Relaxed structures: Cu2AlTeSe2

Films of Cu2AlTeSe2 with (100) faces were cut to different thicknesses. Each has the bulk's composition, and bare surfaces. Indices refer to the conventional cell of the ordered crystal (Cmc21). The in-plane lattice was held at the bulk's, and all atoms relaxed.

The (100) surface of Cu2AlTeSe2 (Cmc21), 5.9 Å film, relaxed in r2SCAN:
12
Lattice="6.6968 0 0 0 6.9025 0 0 0 17.1885" pbc="T T F"
Se 1.043 2.169 6.479
Se 4.392 4.733 6.479
Cu 3.206 2.834 7.052
Cu 6.554 4.069 7.052
Te 4.375 1.184 8.594
Al 0.348 1.38 8.594
Al 3.696 5.523 8.594
Te 1.027 5.719 8.594
Cu 3.206 2.834 10.137
Cu 6.554 4.069 10.137
Se 1.043 2.169 10.709
Se 4.392 4.733 10.709

The (100) surface of Cu2AlTeSe2 (Cmc21), 5.9 Å film, relaxed in PBEsol:
12
Lattice="6.6477 0 0 0 6.8481 0 0 0 17.1885" pbc="T T F"
Se 1.05 2.174 6.46
Se 4.374 4.674 6.46
Cu 3.167 2.837 7.143
Cu 6.491 4.011 7.143
Te 4.34 1.138 8.594
Al 0.348 1.44 8.594
Al 3.672 5.409 8.594
Te 1.017 5.71 8.594
Cu 3.167 2.837 10.045
Cu 6.491 4.011 10.045
Se 1.05 2.174 10.729
Se 4.374 4.674 10.729

The (100) surface of Cu2AlTeSe2 (Cmc21), 17.7 Å film, relaxed in r2SCAN:
36
Lattice="6.6968 0 0 0 6.9025 0 0 0 29.0085" pbc="T T F"
Se 1.036 2.158 6.405
Se 4.384 4.744 6.405
Cu 3.196 2.845 6.943
Cu 6.544 4.058 6.943
Al 0.304 1.33 8.487
Al 3.652 5.573 8.487
Te 4.337 1.23 8.556
Te 0.988 5.672 8.556
Se 0.977 2.325 10.581
Se 4.325 4.577 10.581
Cu 3.361 2.377 10.653
Cu 0.012 4.526 10.653
Cu 0.01 1.076 12.379
Cu 3.359 5.827 12.379
Se 4.321 1.12 12.457
Se 0.973 5.782 12.457
Al 3.615 2.147 14.504
Te 0.965 2.208 14.504
Te 4.313 4.694 14.504
Al 0.267 4.755 14.504
Cu 0.01 1.076 16.629
Se 4.321 1.12 16.551
Se 0.973 5.782 16.551
Cu 3.359 5.827 16.629
Se 0.977 2.325 18.427
Cu 3.361 2.377 18.356
Cu 0.012 4.526 18.356
Se 4.325 4.577 18.427
Te 4.337 1.23 20.452
Al 0.304 1.33 20.522
Al 3.652 5.573 20.522
Te 0.988 5.672 20.452
Cu 3.196 2.845 22.066
Cu 6.544 4.058 22.066
Se 1.036 2.158 22.603
Se 4.384 4.744 22.603

The (100) surface of Cu2AlTeSe2 (Cmc21), 17.7 Å film, relaxed in PBEsol:
36
Lattice="6.6477 0 0 0 6.8481 0 0 0 29.0085" pbc="T T F"
Se 1.042 2.135 6.44
Se 4.366 4.713 6.44
Cu 3.16 2.857 7.027
Cu 6.484 3.991 7.027
Al 0.305 1.342 8.538
Al 3.629 5.506 8.538
Te 4.291 1.23 8.606
Te 0.967 5.618 8.606
Se 0.978 2.323 10.645
Se 4.302 4.525 10.645
Cu 3.335 2.356 10.68
Cu 0.011 4.492 10.68
Cu 0.007 1.068 12.398
Se 4.297 1.098 12.447
Se 0.973 5.751 12.447
Cu 3.331 5.781 12.398
Al 3.595 2.124 14.504
Te 0.944 2.17 14.504
Al 0.272 4.724 14.504
Te 4.268 4.678 14.504
Cu 0.007 1.068 16.611
Se 4.297 1.098 16.561
Se 0.973 5.751 16.561
Cu 3.331 5.781 16.611
Cu 3.335 2.356 18.329
Cu 0.011 4.492 18.329
Se 0.978 2.323 18.364
Se 4.302 4.525 18.364
Te 4.291 1.23 20.402
Te 0.967 5.618 20.402
Al 0.305 1.342 20.471
Al 3.629 5.506 20.471
Cu 3.16 2.857 21.981
Cu 6.484 3.991 21.981
Se 1.042 2.135 22.569
Se 4.366 4.713 22.569

The (100) surface of Cu2AlTeSe2 (Cmc21), 17.7 Å film, relaxed in r2SCAN+D3(BJ):
36
Lattice="6.6644 0 0 0 6.8541 0 0 0 29.0085" pbc="T T F"
Se 1.031 2.127 6.425
Se 4.364 4.728 6.425
Cu 3.18 2.831 6.974
Cu 6.512 4.023 6.974
Al 0.305 1.32 8.512
Al 3.637 5.534 8.512
Te 4.316 1.23 8.591
Te 0.983 5.624 8.591
Se 0.974 2.306 10.603
Se 4.306 4.548 10.603
Cu 3.342 2.363 10.679
Cu 0.01 4.491 10.679
Cu 0.008 1.068 12.391
Cu 3.34 5.786 12.391
Se 4.302 1.112 12.466
Se 0.97 5.742 12.466
Al 3.596 2.132 14.504
Te 0.958 2.188 14.504
Al 0.264 4.722 14.504
Te 4.29 4.666 14.504
Se 4.302 1.112 16.542
Se 0.97 5.742 16.542
Cu 0.008 1.068 16.617
Cu 3.34 5.786 16.617
Cu 3.342 2.363 18.33
Cu 0.01 4.491 18.33
Se 0.974 2.306 18.405
Se 4.306 4.548 18.405
Te 4.316 1.23 20.417
Te 0.983 5.624 20.417
Al 0.305 1.32 20.497
Al 3.637 5.534 20.497
Cu 3.18 2.831 22.035
Cu 6.512 4.023 22.035
Se 1.031 2.127 22.584
Se 4.364 4.728 22.584
